Relaxed structures: CoP

Films of CoP with (100) faces were cut to different thicknesses. Each has the bulk's composition, and bare surfaces. The in-plane lattice was held at the bulk's, and all atoms relaxed.

CoP (Pnma), relaxed in vdW-DF2 (SIESTA):
{"group": "Pnma", "cell": {"a": 5.25, "b": 3.386, "c": 5.75}, "sites": [["Co", "4c", 0.0068, 0.75, 0.2007], ["P", "4c", 0.2008, 0.25, 0.4155]]}

The (100) surface of CoP (Pnma), 5.0 Å film, relaxed in r2SCAN (VASP):
8
Lattice="3.2488 0 0 0 5.5061 0 0 0 17.4149" pbc="T T F"
P 2.437 5.092 6.55
Co 0.812 3.932 7.406
Co 2.437 1.56 7.523
P 0.812 0.428 8.371
P 2.437 3.181 9.043
Co 0.812 4.313 9.892
Co 2.437 1.179 10.009
P 0.812 2.339 10.865

The (100) surface of CoP (Pnma), 5.0 Å film, relaxed in vdW-DF2 (SIESTA):
8
Lattice="3.3866 0 0 0 5.7499 0 0 0 17.4149" pbc="T T F"
P 2.54 5.319 6.364
Co 0.847 4.184 7.291
Co 2.54 1.547 7.522
P 0.847 0.45 8.445
P 2.54 3.325 8.97
Co 0.847 4.422 9.893
Co 2.54 1.309 10.124
P 0.847 2.444 11.051

The (100) surface of CoP (Pnma), 7.5 Å film, relaxed in r2SCAN (VASP):
12
Lattice="3.2488 0 0 0 5.5061 0 0 0 19.9224" pbc="T T F"
P 2.437 5.101 6.555
Co 2.437 1.565 7.519
Co 0.812 3.926 7.451
P 0.812 0.441 8.342
P 2.437 3.192 8.965
Co 0.812 4.392 9.919
Co 2.437 1.114 10.003
P 0.812 2.314 10.957
P 2.437 5.065 11.58
Co 0.812 3.941 12.403
Co 2.437 1.58 12.471
P 0.812 0.405 13.367

The (100) surface of CoP (Pnma), 7.5 Å film, relaxed in vdW-DF2 (SIESTA):
12
Lattice="3.3866 0 0 0 5.7499 0 0 0 19.9224" pbc="T T F"
P 2.54 5.37 6.318
Co 0.847 4.208 7.276
Co 2.54 1.602 7.464
P 0.847 0.489 8.338
P 2.54 3.362 8.849
Co 0.847 4.554 9.86
Co 2.54 1.196 10.062
P 0.847 2.388 11.073
P 2.54 5.261 11.585
Co 0.847 4.148 12.458
Co 2.54 1.541 12.646
P 0.847 0.38 13.604

The (100) surface of CoP (Pnma), 10.0 Å film, relaxed in r2SCAN (VASP):
16
Lattice="3.2488 0 0 0 5.5061 0 0 0 22.4298" pbc="T T F"
P 2.437 5.098 6.555
Co 2.437 1.551 7.53
Co 0.812 3.917 7.474
P 0.812 0.429 8.333
P 2.437 3.196 8.937
Co 2.437 1.116 10.008
Co 0.812 4.407 9.962
P 0.812 2.311 10.917
P 2.437 5.064 11.513
Co 0.812 3.869 12.421
Co 2.437 1.654 12.468
P 0.812 0.443 13.493
P 2.437 3.182 14.096
Co 0.812 4.304 14.899
Co 2.437 1.164 14.955
P 0.812 2.345 15.875

The (100) surface of CoP (Pnma), 10.0 Å film, relaxed in vdW-DF2 (SIESTA):
16
Lattice="3.3866 0 0 0 5.7499 0 0 0 22.4298" pbc="T T F"
P 2.54 5.349 6.264
Co 0.847 4.178 7.251
Co 2.54 1.57 7.422
P 0.847 0.457 8.271
P 2.54 3.353 8.759
Co 0.847 4.547 9.86
Co 2.54 1.168 10.01
P 0.847 2.378 10.946
P 2.54 5.253 11.484
Co 0.847 4.043 12.419
Co 2.54 1.672 12.57
P 0.847 0.478 13.671
P 2.54 3.332 14.159
Co 0.847 4.445 15.008
Co 2.54 1.303 15.179
P 0.847 2.474 16.166

The (100) surface of CoP (Pnma), 12.5 Å film, relaxed in r2SCAN (VASP):
20
Lattice="3.2488 0 0 0 5.5061 0 0 0 24.9373" pbc="T T F"
P 2.437 5.1 6.553
Co 2.437 1.549 7.542
Co 0.812 3.915 7.487
P 0.812 0.425 8.327
P 2.437 3.204 8.926
Co 2.437 1.128 10.025
Co 0.812 4.424 9.991
P 0.812 2.322 10.903
P 2.437 5.053 11.488
Co 2.437 1.652 12.479
Co 0.812 3.854 12.458
P 0.812 0.453 13.45
P 2.437 3.184 14.034
Co 2.437 1.082 14.947
Co 0.812 4.378 14.912
P 0.812 2.302 16.011
P 2.437 5.081 16.611
Co 0.812 3.957 17.395
Co 2.437 1.591 17.45
P 0.812 0.406 18.384

The (100) surface of CoP (Pnma), 12.5 Å film, relaxed in PBEsol (VASP):
20
Lattice="3.2326 0 0 0 5.4704 0 0 0 24.9373" pbc="T T F"
P 2.424 5.058 6.579
Co 2.424 1.564 7.534
Co 0.808 3.865 7.513
P 0.808 0.435 8.347
P 2.424 3.191 8.956
Co 2.424 1.1 10.012
Co 0.808 4.41 10.011
P 0.808 2.299 10.902
P 2.424 5.015 11.505
Co 2.424 1.657 12.462
Co 0.808 3.813 12.475
P 0.808 0.455 13.432
P 2.424 3.172 14.035
Co 2.424 1.06 14.926
Co 0.808 4.371 14.926
P 0.808 2.28 15.981
P 2.424 5.036 16.59
Co 2.424 1.605 17.424
Co 0.808 3.906 17.404
P 0.808 0.413 18.359

The (100) surface of CoP (Pnma), 12.5 Å film, relaxed in vdW-DF2 (SIESTA):
20
Lattice="3.3866 0 0 0 5.7499 0 0 0 24.9373" pbc="T T F"
P 2.54 5.356 6.212
Co 0.847 4.17 7.214
Co 2.54 1.571 7.381
P 0.847 0.455 8.203
P 2.54 3.369 8.684
Co 0.847 4.58 9.85
Co 2.54 1.191 9.974
P 0.847 2.409 10.872
P 2.54 5.251 11.395
Co 0.847 4.045 12.417
Co 2.54 1.705 12.52
P 0.847 0.499 13.542
P 2.54 3.341 14.065
Co 0.847 4.559 14.963
Co 2.54 1.17 15.087
P 0.847 2.38 16.253
P 2.54 5.295 16.735
Co 0.847 4.179 17.557
Co 2.54 1.58 17.723
P 0.847 0.394 18.725
